Relaxed structures: CuScS2

Superlattices of CuScS2 and AgScS2 were built with (001) interfaces. Each has n planes of Cu and then n of Ag, and n was varied. Each stands free: its atoms and lattice relaxed, so the two kinds of layer share one in-plane lattice. The two pure crystals are given unstrained, in the same structure.

CuScS2 (I-42d), relaxed in HSE06 (VASP):
{"group": "I-42d", "cell": {"a": 5.452, "c": 11.446}, "sites": [["Cu", "4a", 0, 0, 0], ["S", "8d", 0.2347, 0.75, 0.125], ["Sc", "4b", 0, 0, 0.5]]}

CuScS2 (I-42d), relaxed in rVV10 (Quantum ESPRESSO):
{"group": "I-42d", "cell": {"a": 5.474, "c": 11.441}, "sites": [["Cu", "4a", 0, 0, 0], ["S", "8d", 0.2323, 0.75, 0.125], ["Sc", "4b", 0, 0, 0.5]]}

CuAgSc2S4 (I-4), 1 + 1 superlattice, relaxed in HSE06 (VASP):
{"group": "I-4", "cell": {"a": 5.598, "c": 11.606}, "sites": [["Ag", "2d", 0, 0.5, 0.75], ["Cu", "2a", 0, 0, 0], ["S", "8g", 0.2337, 0.2523, 0.1178], ["Sc", "2b", 0, 0, 0.5], ["Sc", "2c", 0, 0.5, 0.25]]}

CuAgSc2S4 (I-4), 1 + 1 superlattice, relaxed in PBEsol (VASP):
{"group": "I-4", "cell": {"a": 5.479, "c": 11.546}, "sites": [["Ag", "2d", 0, 0.5, 0.75], ["Cu", "2a", 0, 0, 0], ["S", "8g", 0.2327, 0.2435, 0.1175], ["Sc", "2b", 0, 0, 0.5], ["Sc", "2c", 0, 0.5, 0.25]]}

CuAgSc2S4 (I-4), 1 + 1 superlattice, relaxed in r2SCAN (VASP):
{"group": "I-4", "cell": {"a": 5.566, "c": 11.585}, "sites": [["Ag", "2d", 0, 0.5, 0.75], ["Cu", "2a", 0, 0, 0], ["S", "8g", 0.232, 0.2472, 0.1171], ["Sc", "2b", 0, 0, 0.5], ["Sc", "2c", 0, 0.5, 0.25]]}

CuAgSc2S4 (I-4), 1 + 1 superlattice, relaxed in rVV10 (Quantum ESPRESSO):
{"group": "I-4", "cell": {"a": 5.607, "c": 11.651}, "sites": [["Ag", "2d", 0, 0.5, 0.75], ["Cu", "2a", 0, 0, 0], ["S", "8g", 0.2321, 0.2507, 0.1171], ["Sc", "2b", 0, 0, 0.5], ["Sc", "2c", 0, 0.5, 0.25]]}

CuAgSc2S4 (P2221), 2 + 2 superlattice, relaxed in PBEsol (VASP):
{"group": "P222_1", "cell": {"a": 5.506, "b": 11.542, "c": 5.452}, "sites": [["Ag", "2d", 0.5, 0.136, 0.25], ["Cu", "2c", 0, 0.3855, 0.25], ["S", "2a", 0.2464, 0, 0], ["S", "2b", 0.2332, 0.5, 0], ["S", "4e", 0.2282, 0.2644, 0.4934], ["Sc", "2c", 0, 0.1295, 0.75], ["Sc", "2d", 0.5, 0.3788, 0.75]]}

CuAgSc2S4 (P2221), 2 + 2 superlattice, relaxed in r2SCAN (VASP):
{"group": "P222_1", "cell": {"a": 5.59, "b": 11.583, "c": 5.544}, "sites": [["Ag", "2d", 0.5, 0.1353, 0.25], ["Cu", "2c", 0, 0.3849, 0.25], ["S", "2a", 0.2403, 0, 0], ["S", "2b", 0.2351, 0.5, 0], ["S", "4e", 0.2296, 0.2648, 0.4969], ["Sc", "2c", 0, 0.1304, 0.75], ["Sc", "2d", 0.5, 0.3797, 0.75]]}

AgScS2 (I-42d), relaxed in PBEsol (VASP):
{"group": "I-42d", "cell": {"a": 5.649, "c": 11.646}, "sites": [["Ag", "4a", 0, 0, 0], ["S", "8d", 0.2388, 0.75, 0.625], ["Sc", "4b", 0, 0, 0.5]]}

AgScS2 (I-42d), relaxed in r2SCAN (VASP):
{"group": "I-42d", "cell": {"a": 5.771, "c": 11.625}, "sites": [["Ag", "4a", 0, 0, 0], ["S", "8d", 0.2335, 0.75, 0.625], ["Sc", "4b", 0, 0, 0.5]]}

AgScS2 (I-42d), relaxed in rVV10 (Quantum ESPRESSO):
{"group": "I-42d", "cell": {"a": 5.805, "c": 11.668}, "sites": [["Ag", "4a", 0, 0, 0], ["S", "8d", 0.2306, 0.75, 0.625], ["Sc", "4b", 0, 0, 0.5]]}
